Relaxed structures: Cr4InAlC2

One point defect at a time was put into Cr4InAlC2: C-on-Al antisite; Cr vacancy (site 2 of 2); Cr-on-In antisite. The perfect cell has 32 atoms. Its lattice was held, and the atoms relaxed.

Cr4InAlC2 (P-6m2), relaxed in r2SCAN:
{"group": "P-6m2", "cell": {"a": 2.885, "c": 12.897}, "sites": [["Al", "1d", "1/3", "2/3", 0.5], ["C", "2i", "2/3", "1/3", 0.2579], ["Cr", "2g", 0, 0, 0.3392], ["Cr", "2h", "1/3", "2/3", 0.1787], ["In", "1a", 0, 0, 0]]}

A neutral C-on-Al antisite in Cr4InAlC2 (P-6m2), 32-atom cell, spin-polarized, relaxed in PBEsol:
{"group": "P3m1", "cell": {"a": 5.746, "c": 12.834}, "sites": [["Al", "3d", 0.0025, 0.5012, 0.5024], ["C", "1a", 0, 0, 0.4324], ["C", "1c", "2/3", "1/3", 0.2648], ["C", "1c", "2/3", "1/3", 0.7433], ["C", "3d", 0.1671, 0.3342, 0.2561], ["C", "3d", 0.1672, 0.3344, 0.7425], ["Cr", "1a", 0, 0, 0.1752], ["Cr", "1a", 0, 0, 0.8218], ["Cr", "1b", "1/3", "2/3", 0.3382], ["Cr", "1b", "1/3", "2/3", 0.6601], ["Cr", "3d", 0.0013, 0.5007, 0.8226], ["Cr", "3d", 0.3111, 0.1555, 0.3438], ["Cr", "3d", 0.3377, 0.1689, 0.6636], ["Cr", "3d", 0.5056, 0.0113, 0.1826], ["In", "1b", "1/3", "2/3", 0.0026], ["In", "3d", 0.3343, 0.1671, 0.0007]]}

A neutral C-on-Al antisite in Cr4InAlC2 (P-6m2), 32-atom cell, spin-polarized, relaxed in r2SCAN (doubtful):
{"group": "P3m1", "cell": {"a": 5.77, "c": 12.897}, "sites": [["Al", "3d", 0.0027, 0.5014, 0.502], ["C", "1a", 0, 0, 0.4334], ["C", "1c", "2/3", "1/3", 0.2617], ["C", "1c", "2/3", "1/3", 0.7463], ["C", "3d", 0.1667, 0.3333, 0.7417], ["C", "3d", 0.1675, 0.335, 0.2568], ["Cr", "1a", 0, 0, 0.1733], ["Cr", "1a", 0, 0, 0.82], ["Cr", "1b", "1/3", "2/3", 0.3415], ["Cr", "1b", "1/3", "2/3", 0.6582], ["Cr", "3d", 0.0057, 0.5029, 0.8227], ["Cr", "3d", 0.3127, 0.1564, 0.3465], ["Cr", "3d", 0.3389, 0.1695, 0.6632], ["Cr", "3d", 0.5024, 0.0048, 0.1822], ["In", "1b", "1/3", "2/3", 0.003], ["In", "3d", 0.3346, 0.1673, 0.9996]]}

A neutral Cr vacancy (site 2 of 2) in Cr4InAlC2 (P-6m2), 32-atom cell, spin-polarized, relaxed in PBEsol (doubtful):
{"group": "P3m1", "cell": {"a": 5.746, "c": 12.834}, "sites": [["Al", "1a", 0, 0, 0.4994], ["Al", "3d", 0.5006, 0.0012, 0.4995], ["C", "1c", "2/3", "1/3", 0.2541], ["C", "1c", "2/3", "1/3", 0.7433], ["C", "3d", 0.1633, 0.3266, 0.2532], ["C", "3d", 0.1663, 0.3327, 0.7433], ["Cr", "1a", 0, 0, 0.8245], ["Cr", "1b", "1/3", "2/3", 0.3398], ["Cr", "1b", "1/3", "2/3", 0.6611], ["Cr", "3d", 0.0006, 0.5003, 0.8223], ["Cr", "3d", 0.0103, 0.5051, 0.1803], ["Cr", "3d", 0.3247, 0.1624, 0.3348], ["Cr", "3d", 0.3334, 0.1667, 0.662], ["In", "1b", "1/3", "2/3", 0.0013], ["In", "3d", 0.3311, 0.1656, 0.004]]}

A neutral Cr vacancy (site 2 of 2) in Cr4InAlC2 (P-6m2), 32-atom cell, spin-polarized, relaxed in r2SCAN (doubtful):
{"group": "P3m1", "cell": {"a": 5.77, "c": 12.897}, "sites": [["Al", "1a", 0, 0, 0.4986], ["Al", "3d", 0.5014, 0.0029, 0.5], ["C", "1c", "2/3", "1/3", 0.2523], ["C", "1c", "2/3", "1/3", 0.7414], ["C", "3d", 0.1643, 0.3287, 0.2513], ["C", "3d", 0.1661, 0.3321, 0.7442], ["Cr", "1a", 0, 0, 0.8262], ["Cr", "1b", "1/3", "2/3", 0.3444], ["Cr", "1b", "1/3", "2/3", 0.6593], ["Cr", "3d", 0.0097, 0.5048, 0.1797], ["Cr", "3d", 0.326, 0.163, 0.3343], ["Cr", "3d", 0.3313, 0.1656, 0.6598], ["Cr", "3d", 0.5017, 0.0034, 0.823], ["In", "1b", "1/3", "2/3", 0.0027], ["In", "3d", 0.3314, 0.1657, 0.0067]]}

A neutral Cr-on-In antisite in Cr4InAlC2 (P-6m2), 32-atom cell, spin-polarized, relaxed in PBEsol (doubtful):
{"group": "P-6m2", "cell": {"a": 5.746, "c": 12.834}, "sites": [["Al", "1d", "1/3", "2/3", 0.5], ["Al", "3k", 0.3323, 0.1662, 0.5], ["C", "2g", 0, 0, 0.2549], ["C", "6n", 0.0003, 0.5002, 0.2568], ["Cr", "1e", "2/3", "1/3", 0], ["Cr", "2h", "1/3", "2/3", 0.1772], ["Cr", "2i", "2/3", "1/3", 0.3383], ["Cr", "6n", 0.1653, 0.3306, 0.3372], ["Cr", "6n", 0.3381, 0.1691, 0.1766], ["In", "3j", 0.1666, 0.3333, 0]]}
